Relaxed structures from a DFT study of H on O's site in HfO2 (P42/nmc)

They can include metastable forms and reference structures, such as a clean host or a free molecule. Learned potentials proposed many of the starting structures, and made any amorphous part.

A periodic cell (HHf20O39, charge -4, atomic moments summing to 0.7 μB), relaxed in r2SCAN:
60
Lattice="3.5764 7.1528 -5.2019 3.5764 7.1528 5.2019 7.1528 -3.5764 -5.2019" pbc="T T T"
O 9.862 2.853 -8.291
O 8.073 4.563 -7.494
Hf 9.936 4.381 -6.686
Hf 6.255 4.44 -6.481
O 10.125 2.612 -5.727
O 13.291 9.846 -5.652
O 6.535 6.256 -5.508
O 6.171 2.563 -5.432
O 9.811 6.066 -5.413
O 8.159 0.861 -5.009
O 8.054 4.243 -4.955
O 4.65 4.588 -4.902
O 11.565 7.956 -4.914
O 8.447 7.97 -4.597
H 6.916 -2.602 -4.48
Hf 8.098 -1.138 -4.173
Hf 4.566 6.525 -4.116
Hf 8.056 6.045 -3.974
Hf 11.652 9.831 -4.029
Hf 4.4 2.825 -3.92
Hf 7.948 2.547 -3.805
Hf 11.565 6.217 -3.835
Hf 8.034 9.779 -3.752
O 9.865 2.259 -3.171
O 6.322 6.104 -2.956
O 6.154 2.694 -2.898
O 9.958 9.845 -2.865
O 6.171 9.874 -2.852
O 6.364 -0.9 -2.796
O 2.613 2.566 -2.808
O 9.809 6.357 -2.765
O 4.589 7.992 -2.467
O 8.145 4.351 -2.377
O 11.767 8.143 -2.423
O 7.923 1.054 -2.258
O 4.408 4.288 -2.268
O 8.065 11.364 -2.212
O 4.426 0.672 -2.077
O 8.081 8.251 -2.064
Hf 6.181 11.659 -1.454
Hf 10.022 8.049 -1.373
Hf 2.346 0.847 -1.331
Hf 6.267 4.44 -1.342
Hf 6.189 0.768 -1.152
Hf 2.697 4.238 -1.215
Hf 6.291 8.153 -1.198
Hf 9.91 4.67 -1.125
O 6.083 6.253 -0.425
O 6.417 2.663 -0.345
O 2.976 2.521 -0.171
O 6.335 9.992 -0.247
O 9.557 6.502 -0.122
O 4.567 8.138 0.144
O 4.601 4.36 0.344
O 7.978 4.564 0.292
O 7.615 8.072 0.585
Hf 4.476 6.279 1.093
Hf 8.091 6.316 1.498
O 6.135 6.138 2.315
O 4.229 7.881 2.584

A periodic cell (HHf48O95, charge +1), relaxed in r2SCAN:
144
Lattice="0 -7.1528 10.4038 7.1528 -10.7293 0 7.1528 10.7293 0" pbc="T T T"
O 4.426 0.896 0.248
O 11.674 0.892 0.249
O 4.544 -6.297 0.279
O 8.045 -6.195 0.282
O 8.045 -2.666 0.258
O 4.401 -2.645 0.28
O 11.701 -2.644 0.281
O 8.048 0.895 0.269
O 4.401 4.434 0.279
O 8.053 4.452 0.281
O 8.055 7.982 0.293
H 0.9 0.894 0.459
Hf 8.046 -7.972 1.308
Hf 4.468 -4.472 1.272
Hf 11.626 -4.471 1.274
Hf 8.046 -4.424 1.293
Hf 0.896 -0.966 1.311
Hf 4.482 -0.878 1.307
Hf 8.045 -0.89 1.289
Hf 11.607 -0.88 1.312
Hf 4.488 2.669 1.31
Hf 8.048 2.673 1.3
Hf 11.607 2.667 1.309
Hf 8.048 6.212 1.307
O 6.243 -8.053 2.298
O 9.85 -8.045 2.295
O 2.68 -4.464 2.306
O 6.262 -4.476 2.296
O 9.831 -4.476 2.294
O 2.698 -0.882 2.302
O 6.262 -0.894 2.302
O 9.829 -0.895 2.303
O 13.399 -0.889 2.298
O 6.264 2.682 2.309
O 9.831 2.68 2.309
O 6.264 6.266 2.304
O 8.048 -9.833 2.845
O 4.459 -6.253 2.872
O 8.046 -6.318 2.859
O 4.478 -2.687 2.877
O 8.046 -2.681 2.868
O 11.614 -2.688 2.876
O 0.896 -2.62 2.873
O 4.485 0.896 2.87
O 8.047 0.893 2.882
O 11.609 0.893 2.87
O 4.485 4.479 2.871
O 8.048 4.471 2.906
Hf 6.266 -9.842 3.871
Hf 2.69 -6.25 3.911
Hf 6.247 -6.265 3.881
Hf 9.847 -6.267 3.88
Hf 2.694 -2.679 3.895
Hf 6.258 -2.683 3.893
Hf 9.832 -2.684 3.893
Hf 13.402 -2.677 3.893
Hf 2.677 0.886 3.872
Hf 6.264 0.897 3.908
Hf 9.828 0.898 3.908
Hf 6.254 4.48 3.912
O 6.261 -11.622 4.899
O 6.254 -8.054 4.892
O 9.842 -8.053 4.892
O 2.685 -4.462 4.911
O 6.258 -4.475 4.895
O 9.838 -4.475 4.894
O 13.408 -4.462 4.91
O 2.681 -0.893 4.899
O 6.268 -0.896 4.903
O 9.828 -0.895 4.903
O 6.258 2.684 4.911
O 9.833 2.685 4.911
O 4.469 -9.84 5.473
O 8.049 -9.838 5.453
O 4.476 -6.258 5.462
O 8.049 -6.26 5.463
O 11.617 -6.259 5.462
O 0.892 -2.688 5.484
O 4.476 -2.677 5.476
O 8.049 -2.684 5.474
O 11.621 -2.675 5.475
O 4.473 0.887 5.474
O 8.048 0.899 5.494
O 8.045 4.475 5.546
Hf 8.048 -11.621 6.482
Hf 4.483 -8.052 6.476
Hf 8.048 -8.054 6.464
Hf 11.613 -8.053 6.475
Hf 0.895 -4.454 6.524
Hf 4.484 -4.467 6.48
Hf 8.049 -4.471 6.474
Hf 11.612 -4.466 6.478
Hf 4.473 -0.893 6.499
Hf 8.05 -0.899 6.494
Hf 11.624 -0.891 6.497
Hf 8.048 2.675 6.524
O 6.262 -11.626 7.502
O 9.834 -11.627 7.503
O 6.271 -8.063 7.492
O 9.825 -8.065 7.492
O 2.703 -8.017 7.511
O 2.704 -4.496 7.51
O 6.271 -4.455 7.497
O 9.826 -4.455 7.497
O 13.392 -4.498 7.51
O 6.262 -0.889 7.509
O 9.836 -0.89 7.509
O 6.24 2.711 7.511
O 4.517 -6.258 8.046
O 11.579 -6.259 8.045
O 8.047 -13.432 8.086
O 4.461 -9.824 8.083
O 8.048 -9.846 8.065
O 8.049 -6.26 8.066
O 4.463 -2.691 8.085
O 8.049 -2.672 8.083
O 11.634 -2.693 8.084
O 4.482 0.903 8.084
O 8.049 0.915 8.094
O 0.896 -6.257 8.207
Hf 2.755 -6.259 9.041
Hf 13.342 -6.259 9.04
Hf 6.265 -13.415 9.115
Hf 2.679 -9.834 9.119
Hf 6.259 -9.822 9.069
Hf 9.837 -9.823 9.068
Hf 6.281 -6.257 9.088
Hf 9.816 -6.26 9.088
Hf 2.677 -2.685 9.114
Hf 6.256 -2.695 9.077
Hf 9.842 -2.697 9.076
Hf 6.266 0.896 9.118
O 6.42 -15.248 10.109
O 6.218 -11.594 10.097
O 9.875 -11.593 10.098
O 2.527 -7.999 10.112
O 6.245 -8.039 10.104
O 9.851 -8.041 10.106
O 13.586 -7.998 10.109
O 2.518 -4.519 10.108
O 6.247 -4.477 10.11
O 9.855 -4.481 10.109
O 6.225 -0.923 10.104
O 9.879 -0.924 10.104

A periodic cell (HHf48O95, charge -1), relaxed in r2SCAN:
144
Lattice="0 -7.1528 10.4038 7.1528 -10.7293 0 7.1528 10.7293 0" pbc="T T T"
O 4.511 -6.285 0.295
O 8.054 -6.265 0.299
O 4.454 -2.664 0.295
O 8.048 -2.695 0.293
O 11.665 -2.652 0.29
O 4.475 0.896 0.296
O 8.058 0.897 0.31
O 11.618 0.896 0.273
O 4.453 4.456 0.295
O 8.047 4.486 0.313
O 8.053 8.055 0.294
H 6.938 -9.833 0.847
Hf 8.063 -8.272 1.146
Hf 0.906 -0.667 1.146
Hf 4.471 -4.475 1.284
Hf 8.048 -4.521 1.321
Hf 11.626 -4.462 1.281
Hf 4.433 -0.893 1.328
Hf 8.053 -0.912 1.303
Hf 11.678 -0.892 1.334
Hf 4.436 2.686 1.328
Hf 8.056 2.701 1.311
Hf 11.684 2.682 1.337
Hf 8.048 6.315 1.324
O 9.789 -8.013 2.319
O 6.31 -7.94 2.339
O 2.707 -4.519 2.303
O 6.237 -4.407 2.3
O 9.861 -4.414 2.297
O 13.458 -0.994 2.334
O 2.637 -0.921 2.318
O 6.245 -0.87 2.3
O 9.869 -0.866 2.299
O 6.246 2.662 2.302
O 9.871 2.659 2.303
O 6.238 6.2 2.299
O 8.068 -9.834 2.826
O 4.477 -6.257 2.896
O 4.457 -2.656 2.896
O 11.63 -2.68 2.892
O 8.051 -2.627 2.903
O 4.453 0.896 2.892
O 8.058 0.897 2.905
O 11.68 0.899 2.881
O 4.458 4.449 2.89
O 8.052 4.42 2.93
O 8.055 -6.038 2.958
O 0.901 -2.891 2.953
Hf 6.299 -9.828 3.891
Hf 6.276 -6.269 3.889
Hf 9.826 -6.26 3.896
Hf 2.696 -6.249 3.906
Hf 2.669 -2.681 3.897
Hf 6.253 -2.689 3.894
Hf 9.842 -2.684 3.895
Hf 13.427 -2.664 3.887
Hf 2.683 0.893 3.892
Hf 6.266 0.896 3.891
Hf 9.855 0.901 3.89
Hf 6.247 4.481 3.901
O 6.272 -11.606 4.913
O 6.275 -8.053 4.916
O 9.834 -8.049 4.909
O 2.688 -4.47 4.92
O 6.254 -4.465 4.914
O 9.85 -4.464 4.912
O 13.398 -4.47 4.909
O 2.672 -0.893 4.91
O 6.261 -0.892 4.905
O 9.835 -0.885 4.901
O 6.254 2.681 4.903
O 9.834 2.684 4.907
O 4.467 -9.828 5.489
O 8.052 -9.831 5.457
O 4.468 -6.262 5.498
O 8.049 -6.264 5.516
O 11.622 -6.259 5.492
O 0.888 -2.673 5.511
O 4.473 -2.679 5.503
O 8.052 -2.682 5.497
O 11.624 -2.665 5.497
O 4.465 0.89 5.489
O 8.044 0.899 5.49
O 8.044 4.476 5.553
Hf 8.043 -11.614 6.499
Hf 8.037 -8.052 6.503
Hf 4.46 -8.042 6.513
Hf 11.61 -8.049 6.492
Hf 0.885 -4.454 6.519
Hf 4.466 -4.473 6.508
Hf 8.036 -4.466 6.501
Hf 11.611 -4.461 6.487
Hf 4.468 -0.895 6.506
Hf 8.042 -0.892 6.492
Hf 11.615 -0.881 6.505
Hf 8.038 2.673 6.511
O 6.254 -11.62 7.509
O 9.829 -11.616 7.506
O 6.255 -8.073 7.512
O 9.823 -8.065 7.506
O 2.674 -8.034 7.512
O 2.677 -4.472 7.516
O 9.822 -4.452 7.509
O 13.394 -4.484 7.505
O 6.257 -4.444 7.516
O 6.258 -0.884 7.507
O 9.826 -0.89 7.505
O 6.242 2.705 7.498
O 8.042 -13.404 8.09
O 4.458 -9.838 8.104
O 8.04 -9.843 8.082
O 4.499 -6.258 8.093
O 8.031 -6.261 8.103
O 11.575 -6.258 8.081
O 4.463 -2.672 8.106
O 8.041 -2.668 8.102
O 11.621 -2.678 8.102
O 4.47 0.897 8.1
O 8.042 0.898 8.081
O 0.871 -6.253 8.219
Hf 6.263 -13.392 9.109
Hf 2.662 -9.85 9.118
Hf 6.255 -9.824 9.107
Hf 9.826 -9.824 9.099
Hf 2.678 -6.256 9.133
Hf 6.25 -6.256 9.126
Hf 9.802 -6.255 9.127
Hf 13.328 -6.256 9.1
Hf 2.667 -2.666 9.118
Hf 6.256 -2.692 9.111
Hf 9.826 -2.693 9.103
Hf 6.266 0.876 9.106
O 6.337 -15.198 10.082
O 6.243 -11.614 10.109
O 9.865 -11.607 10.109
O 2.636 -8.059 10.109
O 6.276 -8.047 10.113
O 9.817 -8.05 10.107
O 13.496 -8.044 10.076
O 2.636 -4.455 10.111
O 6.272 -4.468 10.118
O 9.814 -4.464 10.112
O 6.242 -0.899 10.108
O 9.864 -0.907 10.111

A periodic cell (HHf48O95, charge -3), relaxed in r2SCAN:
144
Lattice="0 -7.1528 10.4038 7.1528 -10.7293 0 7.1528 10.7293 0" pbc="T T T"
O 8.074 -6.236 0.223
O 4.349 -6.159 0.333
O 8.168 -2.751 0.292
O 4.49 -2.55 0.277
O 11.767 -2.648 0.286
O 4.704 0.931 0.304
O 8.262 0.881 0.343
O 11.579 0.905 0.298
O 8.175 4.548 0.304
O 8.13 8.16 0.303
O 4.846 4.457 0.404
H 6.899 -9.758 0.779
Hf 8.056 -8.241 1.032
Hf 0.921 -0.609 1.156
Hf 8.053 2.728 1.233
Hf 8.017 -4.517 1.342
Hf 11.654 -4.458 1.261
Hf 4.415 -4.359 1.259
Hf 8.05 -0.901 1.264
Hf 11.657 -0.868 1.301
Hf 4.406 -0.798 1.322
Hf 11.651 2.753 1.313
Hf 8.043 6.39 1.274
Hf 4.374 2.701 1.38
O 2.691 -4.482 2.307
O 6.198 -4.391 2.272
O 9.861 -4.436 2.263
O 13.445 -0.978 2.278
O 2.636 -0.918 2.312
O 6.226 -0.868 2.265
O 9.866 -0.928 2.29
O 6.277 2.622 2.267
O 9.831 2.642 2.301
O 6.259 6.233 2.297
O 6.296 -7.96 2.353
O 9.735 -7.916 2.363
O 8.046 -9.843 2.819
O 4.454 -6.29 2.901
O 0.895 -2.862 2.939
O 4.437 -2.66 2.903
O 8.024 -2.674 2.89
O 11.627 -2.712 2.893
O 8.054 0.783 2.899
O 4.409 0.928 2.884
O 11.656 0.871 2.882
O 4.455 4.435 2.911
O 8.044 4.415 2.878
O 8.015 -5.985 2.959
Hf 6.279 -9.793 3.868
Hf 2.664 -6.299 3.877
Hf 6.237 -6.289 3.882
Hf 9.795 -6.265 3.88
Hf 2.651 -2.709 3.907
Hf 6.226 -2.722 3.888
Hf 9.83 -2.707 3.854
Hf 13.417 -2.677 3.874
Hf 2.636 0.903 3.915
Hf 6.269 0.857 3.855
Hf 9.839 0.859 3.869
Hf 6.266 4.442 3.863
O 6.35 -11.596 4.858
O 6.279 -8.038 4.927
O 9.851 -8.027 4.925
O 2.649 -4.512 4.92
O 6.202 -4.48 4.901
O 9.922 -4.457 4.896
O 13.458 -4.506 4.899
O 2.627 -0.896 4.891
O 6.199 -0.926 4.881
O 9.919 -0.938 4.884
O 6.284 2.643 4.854
O 9.826 2.641 4.878
O 4.495 -9.845 5.48
O 8.074 -9.786 5.462
O 4.428 -6.286 5.496
O 11.682 -6.278 5.49
O 8.074 -6.245 5.509
O 0.889 -2.698 5.482
O 4.395 -2.712 5.53
O 8.045 -2.707 5.477
O 11.752 -2.696 5.515
O 8.048 0.808 5.46
O 4.418 0.873 5.477
O 8.042 4.427 5.467
Hf 0.829 -4.502 6.421
Hf 7.996 -11.616 6.454
Hf 4.413 -8.072 6.503
Hf 11.591 -8.056 6.48
Hf 8.034 -8.013 6.534
Hf 4.408 -4.519 6.534
Hf 8.036 -4.469 6.541
Hf 11.622 -4.51 6.508
Hf 4.427 -0.904 6.503
Hf 8.009 -0.937 6.522
Hf 11.571 -0.91 6.486
Hf 8 2.632 6.473
O 2.644 -8.228 7.444
O 6.203 2.401 7.401
O 9.786 -11.665 7.482
O 6.209 -11.525 7.469
O 9.839 -8.073 7.514
O 6.214 -8.039 7.503
O 6.226 -4.519 7.472
O 9.844 -4.503 7.487
O 13.433 -4.474 7.546
O 2.553 -4.44 7.543
O 6.216 -1.007 7.48
O 9.814 -0.957 7.482
O 7.934 -13.255 8.009
O 0.818 -6.532 8.018
O 4.44 -9.825 8.105
O 8.036 -9.825 8.073
O 8.054 -6.291 8.101
O 11.668 -6.274 8.076
O 4.387 -6.218 8.089
O 8.042 -2.725 8.087
O 11.617 -2.658 8.102
O 4.426 0.77 8.101
O 8.018 0.778 8.086
O 4.421 -2.754 8.156
Hf 2.523 -2.701 9.025
Hf 6.229 -13.345 9.091
Hf 9.803 -9.879 9.108
Hf 6.226 -9.8 9.063
Hf 2.617 -9.713 9.095
Hf 9.865 -6.258 9.134
Hf 6.187 -6.242 9.063
Hf 6.224 -2.657 9.129
Hf 9.818 -2.609 9.143
Hf 6.227 0.958 9.075
Hf 2.461 -6.071 9.175
Hf 13.48 -6.08 9.203
O 13.544 -7.972 10.013
O 6.567 -4.483 10.004
O 10.038 -11.691 10.076
O 6.219 -11.578 10.097
O 9.906 -8.1 10.084
O 6.456 -8.04 10.061
O 2.645 -7.922 10.077
O 9.879 -4.434 10.069
O 6.392 -0.837 10.072
O 9.876 -0.78 10.084
O 6.019 -15.039 10.18
O 2.966 -4.329 10.194

A periodic cell (HHf48O95, charge -2, atomic moments summing to 0.7 μB), relaxed in r2SCAN:
144
Lattice="0 -7.1528 10.4038 7.1528 -10.7293 0 7.1528 10.7293 0" pbc="T T T"
O 4.394 -6.251 0.313
O 8.052 -6.299 0.253
O 8.057 -2.74 0.299
O 4.477 -2.637 0.291
O 11.636 -2.64 0.284
O 4.593 0.896 0.314
O 8.063 0.885 0.322
O 11.535 0.894 0.288
O 4.551 4.473 0.31
O 8.051 4.535 0.311
O 8.073 8.106 0.289
H 6.876 -9.822 0.847
Hf 8.053 -8.314 1.08
Hf 0.912 -0.644 1.159
Hf 8.041 -4.554 1.313
Hf 4.455 -4.451 1.278
Hf 11.628 -4.45 1.277
Hf 4.428 -0.872 1.332
Hf 8.05 -0.929 1.278
Hf 11.683 -0.876 1.329
Hf 4.389 2.685 1.33
Hf 8.051 2.714 1.277
Hf 11.707 2.697 1.332
Hf 8.046 6.358 1.303
O 9.757 -7.953 2.333
O 2.699 -4.495 2.303
O 9.847 -4.392 2.278
O 6.236 -4.343 2.272
O 13.454 -1 2.329
O 2.632 -0.934 2.322
O 6.24 -0.836 2.296
O 9.867 -0.839 2.284
O 6.231 2.691 2.284
O 9.875 2.671 2.294
O 6.243 6.194 2.293
O 6.314 -7.938 2.356
O 8.058 -9.852 2.841
O 4.494 -6.234 2.902
O 11.632 -2.693 2.89
O 4.454 -2.637 2.904
O 8.054 -2.592 2.912
O 4.427 0.916 2.895
O 8.055 0.92 2.902
O 11.691 0.891 2.883
O 8.059 4.401 2.906
O 4.439 4.47 2.897
O 8.035 -5.987 2.964
O 0.895 -2.897 2.955
Hf 6.294 -9.855 3.908
Hf 2.688 -6.296 3.888
Hf 6.272 -6.31 3.907
Hf 9.803 -6.3 3.89
Hf 2.666 -2.718 3.897
Hf 6.246 -2.719 3.886
Hf 9.836 -2.723 3.89
Hf 13.42 -2.7 3.886
Hf 2.664 0.865 3.909
Hf 6.259 0.864 3.873
Hf 9.842 0.865 3.864
Hf 6.241 4.437 3.855
O 6.347 -11.645 4.901
O 6.339 -8.077 4.931
O 9.878 -8.073 4.914
O 2.736 -4.507 4.917
O 6.301 -4.487 4.903
O 9.902 -4.492 4.903
O 13.471 -4.517 4.906
O 2.704 -0.921 4.912
O 6.294 -0.916 4.899
O 9.921 -0.917 4.886
O 9.912 2.642 4.893
O 6.312 2.656 4.884
O 4.556 -9.864 5.496
O 8.095 -9.852 5.477
O 4.526 -6.296 5.514
O 8.094 -6.288 5.512
O 11.674 -6.292 5.498
O 0.934 -2.711 5.506
O 4.502 -2.715 5.511
O 8.109 -2.708 5.499
O 11.695 -2.713 5.502
O 4.492 0.861 5.486
O 8.1 0.851 5.48
O 8.129 4.43 5.49
Hf 8.025 -11.651 6.497
Hf 4.437 -8.086 6.515
Hf 8.017 -8.067 6.528
Hf 11.589 -8.079 6.496
Hf 0.863 -4.51 6.461
Hf 4.441 -4.515 6.529
Hf 8.026 -4.495 6.508
Hf 11.606 -4.514 6.504
Hf 4.446 -0.929 6.5
Hf 8.015 -0.924 6.501
Hf 11.591 -0.926 6.498
Hf 8.008 2.647 6.487
O 6.237 -11.641 7.498
O 9.816 -11.641 7.505
O 2.66 -8.111 7.502
O 6.231 -8.08 7.518
O 9.822 -8.08 7.511
O 2.62 -4.502 7.532
O 6.247 -4.473 7.498
O 9.823 -4.478 7.496
O 13.418 -4.481 7.525
O 6.232 -0.914 7.501
O 9.819 -0.914 7.493
O 6.221 2.571 7.474
O 8.024 -13.381 8.077
O 8.021 -9.854 8.085
O 4.447 -9.85 8.099
O 0.833 -6.398 8.05
O 8.026 -6.285 8.096
O 11.608 -6.261 8.094
O 4.451 -6.243 8.112
O 4.442 -2.711 8.11
O 8.028 -2.67 8.099
O 11.6 -2.684 8.102
O 8.026 0.848 8.082
O 4.435 0.856 8.099
Hf 6.244 -13.388 9.084
Hf 2.636 -9.803 9.105
Hf 6.232 -9.831 9.112
Hf 9.8 -9.841 9.107
Hf 6.227 -6.252 9.133
Hf 9.808 -6.254 9.129
Hf 2.57 -6.214 9.117
Hf 13.402 -6.205 9.149
Hf 2.642 -2.683 9.1
Hf 6.241 -2.67 9.128
Hf 9.807 -2.667 9.125
Hf 6.237 0.912 9.08
O 6.12 -15.145 10.129
O 6.209 -11.637 10.102
O 9.887 -11.644 10.105
O 6.33 -8.067 10.101
O 9.761 -8.067 10.092
O 2.656 -8.01 10.103
O 13.455 -8.024 10.072
O 6.364 -4.457 10.082
O 9.735 -4.456 10.084
O 2.8 -4.445 10.144
O 6.255 -0.855 10.101
O 9.854 -0.858 10.101

A periodic cell (HHf48O95, atomic moments summing to 0.7 μB), relaxed in r2SCAN:
144
Lattice="0 -7.1528 10.4038 7.1528 -10.7293 0 7.1528 10.7293 0" pbc="T T T"
O 4.535 -6.301 0.301
O 8.041 -6.225 0.282
O 4.427 -2.664 0.301
O 8.044 -2.688 0.281
O 11.686 -2.646 0.301
O 4.438 0.894 0.286
O 8.045 0.893 0.297
O 11.649 0.89 0.28
O 4.428 4.447 0.302
O 8.046 4.471 0.313
O 8.051 8.006 0.291
H 1.192 0.891 0.382
Hf 8.024 -8.105 1.277
Hf 4.465 -4.481 1.294
Hf 8.043 -4.477 1.307
Hf 11.623 -4.465 1.295
Hf 4.461 -0.894 1.324
Hf 8.038 -0.907 1.304
Hf 11.611 -0.887 1.334
Hf 0.876 -0.84 1.28
Hf 4.465 2.679 1.329
Hf 8.039 2.686 1.317
Hf 11.61 2.67 1.333
Hf 8.042 6.263 1.322
O 6.228 -8.016 2.345
O 9.844 -8.049 2.334
O 2.675 -4.465 2.319
O 6.258 -4.48 2.31
O 9.828 -4.478 2.307
O 2.694 -0.891 2.338
O 6.253 -0.899 2.311
O 9.829 -0.896 2.313
O 13.384 -0.928 2.346
O 6.253 2.683 2.32
O 9.831 2.677 2.322
O 6.257 6.262 2.32
O 8.04 -9.838 2.831
O 8.041 -6.28 2.884
O 4.446 -6.241 2.898
O 0.893 -2.664 2.891
O 4.475 -2.696 2.896
O 8.042 -2.676 2.893
O 11.603 -2.707 2.898
O 4.482 0.891 2.897
O 8.042 0.892 2.901
O 11.61 0.892 2.892
O 4.475 4.482 2.894
O 8.042 4.46 2.94
Hf 6.253 -9.845 3.884
Hf 6.251 -6.279 3.887
Hf 9.825 -6.277 3.886
Hf 2.682 -6.247 3.933
Hf 2.679 -2.67 3.893
Hf 6.255 -2.69 3.91
Hf 9.823 -2.693 3.913
Hf 13.408 -2.673 3.892
Hf 2.684 0.888 3.881
Hf 6.263 0.896 3.921
Hf 9.82 0.895 3.922
Hf 6.246 4.478 3.931
O 6.252 -11.619 4.92
O 6.245 -8.062 4.917
O 9.843 -8.057 4.915
O 2.678 -4.455 4.924
O 6.259 -4.482 4.91
O 9.829 -4.483 4.909
O 13.406 -4.462 4.923
O 2.685 -0.891 4.921
O 6.276 -0.898 4.917
O 9.814 -0.898 4.916
O 6.263 2.682 4.927
O 9.823 2.683 4.926
O 4.451 -9.841 5.495
O 8.045 -9.839 5.451
O 4.455 -6.261 5.495
O 8.043 -6.273 5.487
O 11.628 -6.262 5.492
O 0.887 -2.677 5.493
O 4.489 -2.679 5.501
O 8.046 -2.693 5.499
O 11.608 -2.679 5.5
O 4.484 0.886 5.498
O 8.048 0.899 5.507
O 8.046 4.479 5.582
Hf 8.048 -11.617 6.494
Hf 4.472 -8.052 6.503
Hf 8.045 -8.064 6.486
Hf 11.618 -8.052 6.5
Hf 4.475 -4.469 6.502
Hf 8.045 -4.482 6.494
Hf 11.62 -4.47 6.498
Hf 0.893 -4.441 6.535
Hf 4.473 -0.895 6.517
Hf 8.049 -0.903 6.507
Hf 11.624 -0.896 6.514
Hf 8.048 2.673 6.543
O 6.263 -11.619 7.514
O 9.832 -11.616 7.515
O 6.266 -8.07 7.509
O 9.825 -8.07 7.51
O 2.695 -8.025 7.527
O 2.694 -4.499 7.523
O 6.265 -4.454 7.514
O 9.827 -4.453 7.513
O 13.398 -4.497 7.525
O 6.263 -0.896 7.523
O 9.835 -0.909 7.52
O 6.245 2.704 7.528
O 8.051 -13.425 8.086
O 4.462 -9.837 8.102
O 8.046 -9.844 8.076
O 4.513 -6.263 8.085
O 8.046 -6.257 8.088
O 11.578 -6.264 8.082
O 4.461 -2.686 8.106
O 8.045 -2.675 8.108
O 11.636 -2.692 8.107
O 4.482 0.898 8.108
O 8.052 0.899 8.096
O 0.895 -6.268 8.264
Hf 6.275 -13.413 9.13
Hf 2.677 -9.847 9.136
Hf 6.258 -9.83 9.093
Hf 9.835 -9.826 9.088
Hf 2.748 -6.263 9.107
Hf 6.279 -6.259 9.114
Hf 9.813 -6.259 9.114
Hf 13.343 -6.264 9.098
Hf 2.675 -2.681 9.13
Hf 6.254 -2.691 9.102
Hf 9.839 -2.697 9.095
Hf 6.275 0.89 9.131
O 6.402 -15.229 10.117
O 6.219 -11.606 10.11
O 9.875 -11.6 10.113
O 2.598 -8.046 10.124
O 6.258 -8.046 10.115
O 9.836 -8.047 10.117
O 13.557 -8.026 10.123
O 2.591 -4.479 10.121
O 6.257 -4.475 10.122
O 9.839 -4.476 10.123
O 6.225 -0.914 10.121
O 9.883 -0.926 10.122
